Relaxed structures: AgInS2

The amount of V in AgInS2 was varied, by putting it in place of one Ag atom in cells of 40 and 16 atoms. In each cell the atoms and the lattice relaxed.

V substituting for Ag in AgInS2 (I-42d), 10% V, spin-polarized, relaxed in r2SCAN:
{"group": "I-4", "cell": {"a": 13.211, "c": 11.27}, "sites": [["Ag", "2b", 0, 0, 0.5], ["Ag", "8g", 0.1001, 0.3052, 0.009], ["Ag", "8g", 0.1011, 0.7975, 0.7524], ["In", "2a", 0, 0, 0], ["In", "2d", 0, 0.5, 0.75], ["In", "8g", 0.1006, 0.3004, 0.4971], ["In", "8g", 0.1029, 0.8048, 0.2479], ["S", "8g", 0.0434, 0.6511, 0.3612], ["S", "8g", 0.0458, 0.1471, 0.1256], ["S", "8g", 0.0509, 0.6443, 0.8782], ["S", "8g", 0.0517, 0.1544, 0.6229], ["S", "8g", 0.2477, 0.7511, 0.1219], ["V", "2c", 0, 0.5, 0.25]]}

V substituting for Ag in AgInS2 (I-42d), 10% V, spin-polarized, relaxed in PBEsol:
{"group": "I-4", "cell": {"a": 12.964, "c": 11.357}, "sites": [["Ag", "2b", 0, 0, 0.5], ["Ag", "8g", 0.0995, 0.3062, 0.0091], ["Ag", "8g", 0.1001, 0.7988, 0.7515], ["In", "2a", 0, 0, 0], ["In", "2d", 0, 0.5, 0.75], ["In", "8g", 0.1015, 0.3004, 0.499], ["In", "8g", 0.1038, 0.804, 0.2461], ["S", "8g", 0.0438, 0.646, 0.361], ["S", "8g", 0.0487, 0.1491, 0.1253], ["S", "8g", 0.0491, 0.6479, 0.877], ["S", "8g", 0.05, 0.152, 0.6232], ["S", "8g", 0.2475, 0.2523, 0.8791], ["V", "2c", 0, 0.5, 0.25]]}

V substituting for Ag in AgInS2 (I-42d), 25% V, spin-polarized, relaxed in r2SCAN:
16
Lattice="-2.9585 2.993 -5.5559 2.9585 -2.993 -5.5559 -5.9116 -5.9827 0" pbc="T T T"
In -2.957 0.001 -8.33
V -5.913 -2.991 -8.182
S -4.449 -4.558 -7.035
S -1.454 -1.462 -6.922
Ag -3.007 -8.89 -5.567
Ag -2.902 -3.078 -5.567
In -0.024 -5.949 -5.543
In 0.027 -0.036 -5.543
S -7.344 -4.477 -4.244
S -4.482 -1.504 -4.244
S -4.369 -7.336 -4.026
S -1.54 -4.631 -4.026
In -5.913 -2.991 -2.89
Ag -2.957 0.001 -2.818
S -4.418 -4.416 -1.479
S -1.502 -1.529 -1.366

V substituting for Ag in AgInS2 (I-42d), 25% V, spin-polarized, relaxed in PBEsol (doubtful):
16
Lattice="-2.8826 2.8814 -5.5968 2.8826 -2.8814 -5.5968 -5.9221 -5.9199 0" pbc="T T T"
In -2.946 -2.941 -11.171
V -5.883 -2.999 -8.373
Ag -0.039 -2.921 -8.326
S -4.547 -4.379 -7.072
S -1.493 -1.45 -6.927
Ag -2.995 -2.957 -5.646
In -0.015 -0.019 -5.574
S -4.219 -7.15 -4.16
S -1.782 -4.611 -4.16
S -7.355 -4.484 -4.146
S -4.411 -1.515 -4.146
In -0.039 -2.921 -2.968
In -5.883 -2.999 -2.83
S -4.336 -4.501 -1.475
S -1.468 -1.51 -1.331
Ag -5.888 -5.923 -0.049
